Relaxed structures: NbAs

The amount of Mo in NbAs was varied, by putting it in place of one Nb atom in cells of 36, 20 and 8 atoms. In each cell the atoms and the lattice relaxed.

Mo substituting for Nb in NbAs (I41md), 5.56% Mo, relaxed in PBEsol (GPAW):
{"group": "Imm2", "cell": {"a": 10.295, "b": 10.31, "c": 11.573}, "sites": [["As", "2a", 0, 0, 0.5852], ["As", "2b", 0, 0.5, 0.834], ["As", "4c", 0.1654, 0, 0.3338], ["As", "4c", 0.1666, 0.5, 0.084], ["As", "4d", 0, 0.1671, 0.8339], ["As", "4d", 0, 0.3335, 0.5845], ["As", "8e", 0.1644, 0.1655, 0.0852], ["As", "8e", 0.1669, 0.3338, 0.3351], ["Mo", "2a", 0, 0, 0.1663], ["Nb", "2b", 0, 0.5, 0.4166], ["Nb", "4c", 0.1658, 0, 0.917], ["Nb", "4c", 0.1675, 0.5, 0.6656], ["Nb", "4d", 0, 0.1662, 0.4158], ["Nb", "4d", 0, 0.3341, 0.1663], ["Nb", "8e", 0.1666, 0.3331, 0.9157], ["Nb", "8e", 0.1674, 0.1673, 0.6661]]}

Mo substituting for Nb in NbAs (I41md), 10% Mo, relaxed in PBEsol (GPAW):
20
Lattice="-3.4289 -6.872 0 6.8582 -3.4362 0 1.7147 -5.1541 5.7652" pbc="T T T"
As 0 -8.588 1.931
As 0 -5.156 1.931
As 3.441 -5.155 1.93
As 6.846 -5.153 1.93
As 3.429 -8.59 1.951
Nb 1.708 -10.311 2.872
Nb 5.146 -10.31 2.878
Nb 1.712 -6.871 2.878
Nb 5.151 -6.869 2.872
Nb 1.715 -3.436 2.867
As 1.715 -12.026 4.823
As 5.16 -12.013 4.824
As 1.692 -8.578 4.828
As 5.167 -8.602 4.828
As 1.699 -5.167 4.824
Nb 3.438 -13.732 5.761
Nb -0.009 -10.321 5.761
Nb 3.431 -10.3 5.751
Mo 6.858 -10.308 5.762
Nb 3.428 -6.881 5.751

Mo substituting for Nb in NbAs (I41md), 25% Mo, relaxed in PBEsol (GPAW):
8
Lattice="3.4131 -3.4387 0 -3.4142 -3.4398 0 1.7071 1.7199 -5.7143" pbc="T T T"
As 1.717 -3.442 -3.796
As 1.696 0.003 -3.796
Nb 0.002 -1.713 -2.871
Nb 3.411 -1.725 -2.871
As -0.001 -3.439 -0.925
As 0 0 -0.919
Mo -1.707 -1.72 -0.006
Nb 1.707 -1.719 -0.021
